NbTe3Se8 (C2/m)

This crystal was derived from TeSe2 (C2/m) by replacing 25% of the Te by Nb in an ordered pattern.

Our DFT code relaxed the cell in r2SCAN+D3(BJ), with our DFT code's soft PAW datasets, plane waves to 500 eV, Gaussian smearing of 0.1 eV. A copy was also relaxed with the hybrid HSE06+D3(BJ) (our DFT code) and rVV10 (our DFT code).

Computing times, on virtual CPUs of a shared AMD EPYC server
Method | k-points | One run
r2SCAN+D3(BJ) (our DFT code) | 5×5×4 | 1.9 min on 1 CPU
rVV10 (our DFT code) | 5×5×4 | 70 s on 1 CPU
HLE17 (VASP) | 5×5×4 | not given
HSE06+D3(BJ) (our DFT code) | 5×5×4 | 71 s on 8 CPUs
One run is the wall time to compute the 12-atom cell from scratch, at fixed geometry with those k-points, plus any analysis of its bands, orbitals and charges, which differs between methods.

HSE06+D3(BJ) (our DFT code): In tests on layered crystals, this functional made a layer's own lattice about 1% too small, and put the layers about 3% too close. HSE06+D3(BJ) tends to make a metal's bands too wide and its moments too large, so a GGA is often nearer to measurement. The density of states is a broadened average over interpolated bands, and can be 20% or more from the value at the Fermi level itself.

Monoclinic, C2/m (No. 12), with a = 11.882 Å, b = 7.952 Å, c = 6.773 Å, β = 90.5°
Se 4i (0.3629, 0, 0.335), 8j (0.1275, 0.233, 0.155), 4i (0.1286, 0, 0.691)
Nb 2a (0, 0, 0)
Te 4h (0, 0.249, 1/2), 2b (0, 1/2, 0)

At 0 K, r2SCAN+D3(BJ) finds no imaginary vibration at the zone centre.

Property | r2SCAN+D3(BJ) | HSE06+D3(BJ) | rVV10
Formation energy (eV/atom) | −0.200 | −0.160 | −0.151
Volume per atom (Å³) | 26.66 | 24.68 | 27.49
Bulk modulus (GPa) | n/a | n/a | 35
Density of states within 0.4 eV of E_F (states/eV per atom) | 0.38 | 0.30 | 0.42
Shear modulus (GPa) | n/a | n/a | 17
Debye temperature from elasticity (K) | n/a | n/a | 193

It has no band gap in r2SCAN+D3(BJ), and the states at the Fermi level are mainly Nb d, Te p and Se p. It has none in HSE06+D3(BJ) either.